Relaxed structures: Li2O

In Li2O, every Li atom was replaced by Na, K or Rb. Each began in the structure of Li2O, and the atoms and the lattice relaxed within its symmetry.

Na2O (Fm-3m), relaxed in PBEsol (Quantum ESPRESSO):
{"group": "Fm-3m", "cell": {"a": 5.515}, "sites": [["Na", "8c", 0.25, 0.25, 0.25], ["O", "4a", 0, 0, 0]]}

K2O (Fm-3m), relaxed in PBEsol (Quantum ESPRESSO):
{"group": "Fm-3m", "cell": {"a": 6.328}, "sites": [["K", "8c", 0.25, 0.25, 0.25], ["O", "4a", 0, 0, 0]]}

Rb2O (Fm-3m), relaxed in PBEsol (Quantum ESPRESSO):
{"group": "Fm-3m", "cell": {"a": 6.687}, "sites": [["O", "4a", 0, 0, 0], ["Rb", "8c", 0.25, 0.25, 0.25]]}

Rb2O (Fm-3m), relaxed in PBE (VASP):
{"group": "Fm-3m", "cell": {"a": 6.877}, "sites": [["O", "4a", 0, 0, 0], ["Rb", "8c", 0.25, 0.25, 0.25]]}
